Relaxed structures: Zr5NbC6

One point defect at a time was put into Zr5NbC6: C vacancy (site 2 of 2); B interstitial. The perfect cell has 36 atoms. Its lattice was held, and the atoms relaxed.

Zr5NbC6 (C2/m), relaxed in PBEsol:
{"group": "C2/m", "cell": {"a": 5.67, "b": 9.818, "c": 5.667, "beta": 109.48}, "sites": [["C", "4i", 0.2449, 0.5, 0.2537], ["C", "8j", 0.2452, 0.3365, 0.7453], ["Nb", "2d", 0, 0.5, 0.5], ["Zr", "2a", 0, 0, 0], ["Zr", "4g", 0, 0.3332, 0], ["Zr", "4h", 0, 0.1664, 0.5]]}

Zr5NbC6 (C2/m), relaxed in r2SCAN+rVV10:
{"group": "C2/m", "cell": {"a": 5.708, "b": 9.886, "c": 5.706, "beta": 109.45}, "sites": [["C", "4i", 0.2448, 0.5, 0.2537], ["C", "8j", 0.2451, 0.3367, 0.7453], ["Nb", "2d", 0, 0.5, 0.5], ["Zr", "2a", 0, 0, 0], ["Zr", "4g", 0, 0.3333, 0], ["Zr", "4h", 0, 0.1664, 0.5]]}

A neutral C vacancy (site 2 of 2) in Zr5NbC6 (C2/m), 36-atom cell, relaxed in r2SCAN:
35
Lattice="0.9528 -4.9512 5.3902 0.9528 4.9512 5.3902 -7.6252 0 5.386" pbc="T T T"
Zr -0.946 -1.645 2.692
Nb -3.808 -0.008 2.712
Zr -0.966 1.646 2.704
C 0.052 -0.005 4.022
Zr -4.772 -1.652 5.399
Zr 0.894 -1.653 5.439
Zr -1.897 0.002 5.381
Zr -4.715 1.589 5.426
Zr -1.908 3.298 5.394
C -3.864 0.017 6.745
C -6.644 -1.611 6.776
C -0.939 -1.626 6.756
C -6.637 1.597 6.778
C -0.931 1.614 6.766
Zr -2.792 -1.654 8.038
Nb -5.791 0.108 8.006
Nb -0.006 0.012 8.098
Zr -2.86 1.642 8.097
C -4.727 -4.942 9.408
C -1.932 -3.328 9.403
C 0.936 -1.616 9.414
C -1.881 -0.006 9.411
C -4.79 1.597 9.4
C 0.944 1.627 9.414
C -1.931 3.334 9.4
Zr -3.771 0.04 10.817
Zr 1.897 -0.001 10.761
Zr -6.673 1.647 10.761
Zr -0.949 1.644 10.77
C -2.844 -1.619 12.142
C -0.042 -0.004 12.149
C -2.864 1.602 12.132
C -5.732 0.021 12.156
Zr -4.802 1.597 13.441
Zr -4.759 -1.641 13.468

A neutral C vacancy (site 2 of 2) in Zr5NbC6 (C2/m), 36-atom cell, relaxed in PBEsol:
35
Lattice="0.9437 -4.9088 5.3433 0.9437 4.9088 5.3433 -7.5618 0 5.3408" pbc="T T T"
Zr -0.939 -1.63 2.67
Nb -3.777 -0.005 2.687
Zr -0.957 1.633 2.679
C 0.05 -0.005 3.986
Zr -1.883 0.001 5.336
Zr -1.893 3.268 5.347
Zr -4.733 -1.64 5.351
Zr 0.889 -1.64 5.388
Zr -4.679 1.579 5.38
C -6.59 -1.599 6.717
C -0.932 -1.612 6.698
C -3.832 0.016 6.69
C -6.583 1.587 6.716
C -0.925 1.601 6.707
Nb -5.739 0.101 7.942
Zr -2.775 -1.64 7.972
Nb -0.007 0.009 8.026
Zr -2.836 1.627 8.028
C -4.69 -4.899 9.328
C -1.917 -3.298 9.324
C 0.926 -1.604 9.33
C -1.867 -0.008 9.33
C -4.75 1.584 9.321
C 0.935 1.615 9.331
C -1.915 3.303 9.322
Zr -3.744 0.036 10.721
Zr 1.88 0 10.669
Zr -6.619 1.635 10.671
Zr -0.943 1.633 10.678
C -2.823 -1.607 12.037
C -0.043 -0.003 12.044
C -2.842 1.587 12.028
C -5.686 0.021 12.051
Zr -4.761 1.586 13.328
Zr -4.722 -1.627 13.352

A neutral C vacancy (site 2 of 2) in Zr5NbC6 (C2/m), 36-atom cell, relaxed in r2SCAN+rVV10:
35
Lattice="0.9511 -4.9429 5.381 0.9511 4.9429 5.381 -7.6114 0 5.3768" pbc="T T T"
Zr -0.945 -1.642 2.688
Nb -3.801 -0.008 2.707
Zr -0.964 1.644 2.699
C 0.051 -0.005 4.015
Zr 0.895 -1.651 5.428
Zr -4.764 -1.65 5.389
Zr -1.894 0.002 5.372
Zr -4.707 1.588 5.416
Zr -1.905 3.292 5.384
C -0.937 -1.624 6.745
C -3.857 0.016 6.734
C -6.633 -1.609 6.763
C -6.625 1.595 6.766
C -0.93 1.611 6.754
Zr -2.79 -1.651 8.026
Nb -5.779 0.105 7.995
Nb -0.006 0.011 8.084
Zr -2.854 1.639 8.083
C -4.719 -4.933 9.392
C -1.929 -3.322 9.388
C 0.934 -1.614 9.397
C -1.878 -0.006 9.395
C -4.781 1.595 9.385
C 0.943 1.624 9.398
C -1.927 3.328 9.385
Zr 1.894 -0.001 10.743
Zr -6.661 1.645 10.743
Zr -3.766 0.038 10.797
Zr -0.947 1.642 10.752
C -2.838 -1.617 12.122
C -5.722 0.02 12.135
C -0.041 -0.004 12.128
C -2.859 1.599 12.111
Zr -4.751 -1.638 13.445
Zr -4.792 1.596 13.419

A neutral B interstitial in Zr5NbC6 (C2/m), 36-atom cell, relaxed in r2SCAN:
37
Lattice="0.9528 -4.9512 5.3902 0.9528 4.9512 5.3902 -7.6252 0 5.386" pbc="T T T"
Nb -3.789 0 2.682
C 0.263 0 3.956
Zr -1.905 0 5.377
Zr 0.9 -1.712 5.453
Zr 0.9 1.712 5.453
C -3.81 0 6.619
C -3.786 -3.311 6.738
C -3.786 3.311 6.738
C -0.958 -1.626 6.755
C -0.958 1.626 6.755
Nb -5.713 0 7.584
Zr -2.858 -1.628 8.046
Zr -2.858 1.628 8.046
Zr 0.003 -3.308 8.071
Nb 0 0 8.061
Zr 0.003 3.308 8.071
C -1.913 -3.323 9.365
C 0.926 -1.636 9.382
C -4.881 -1.434 9.385
C -1.878 0 9.4
C -4.881 1.434 9.385
C 0.926 1.636 9.382
C -1.913 3.323 9.365
B -5.712 0 9.634
Zr -3.798 -3.267 10.674
Zr 1.866 0 10.678
Zr -3.798 3.267 10.674
Zr -0.956 -1.651 10.758
Zr -0.956 1.651 10.758
Zr -3.722 0 10.854
C -5.714 -3.324 12.038
C -5.714 3.324 12.038
C -0.038 0 12.124
C -5.769 0 12.22
Zr -4.778 -1.658 13.434
Zr -4.778 1.658 13.434
C -3.781 0 14.73

A neutral B interstitial in Zr5NbC6 (C2/m), 36-atom cell, relaxed in PBEsol:
37
Lattice="0.9437 -4.9088 5.3433 0.9437 4.9088 5.3433 -7.5618 0 5.3408" pbc="T T T"
Nb -3.76 0 2.66
C 0.259 0 3.922
Zr -1.885 0 5.324
Zr 0.886 -1.704 5.405
Zr 0.886 1.704 5.405
C -3.775 0 6.562
C -3.754 -3.28 6.682
C -0.953 -1.613 6.696
C -0.953 1.613 6.696
C -3.754 3.28 6.682
Nb -5.66 0 7.533
Zr 0.002 -3.281 7.998
Zr -2.838 -1.613 7.978
Nb -0.005 0 7.988
Zr -2.838 1.613 7.978
Zr 0.002 3.281 7.998
C -1.898 -3.293 9.284
C 0.916 -1.622 9.296
C -4.842 -1.422 9.303
C -1.862 0 9.317
C -4.842 1.422 9.303
C 0.916 1.622 9.296
C -1.898 3.293 9.284
B -5.668 0 9.583
Zr -3.769 -3.238 10.584
Zr 1.852 0 10.588
Zr -3.769 3.238 10.584
Zr -0.95 -1.639 10.663
Zr -0.95 1.639 10.663
Zr -3.687 0 10.762
C -5.668 -3.296 11.936
C -5.668 3.296 11.936
C -0.038 0 12.017
C -5.72 0 12.097
Zr -4.74 -1.647 13.317
Zr -4.74 1.647 13.317
C -3.753 0 14.605

A neutral B interstitial in Zr5NbC6 (C2/m), 36-atom cell, relaxed in r2SCAN+rVV10:
37
Lattice="0.9511 -4.9429 5.381 0.9511 4.9429 5.381 -7.6114 0 5.3768" pbc="T T T"
Nb -3.783 0 2.677
C 0.26 0 3.949
Zr 0.898 -1.71 5.444
Zr -1.899 0 5.366
Zr 0.898 1.71 5.444
C -3.802 0 6.608
C -3.779 -3.305 6.727
C -0.956 -1.623 6.743
C -0.956 1.623 6.743
C -3.779 3.305 6.727
Nb -5.7 0 7.574
Zr -2.853 -1.625 8.033
Nb -0.001 0 8.047
Zr -2.853 1.625 8.033
Zr 0.004 -3.303 8.057
Zr 0.004 3.303 8.057
C -1.909 -3.317 9.349
C -1.909 3.317 9.349
C 0.924 -1.634 9.366
C -4.872 -1.433 9.369
C -1.874 0 9.383
C -4.872 1.433 9.369
C 0.924 1.634 9.366
B -5.703 0 9.621
Zr -3.791 -3.261 10.655
Zr -0.954 -1.648 10.739
Zr 1.864 0 10.661
Zr -0.954 1.648 10.739
Zr -3.791 3.261 10.655
Zr -3.716 0 10.835
C -5.704 -3.319 12.018
C -5.704 3.319 12.018
C -0.037 0 12.103
C -5.758 0 12.198
Zr -4.77 -1.656 13.412
Zr -4.77 1.656 13.412
C -3.775 0 14.705
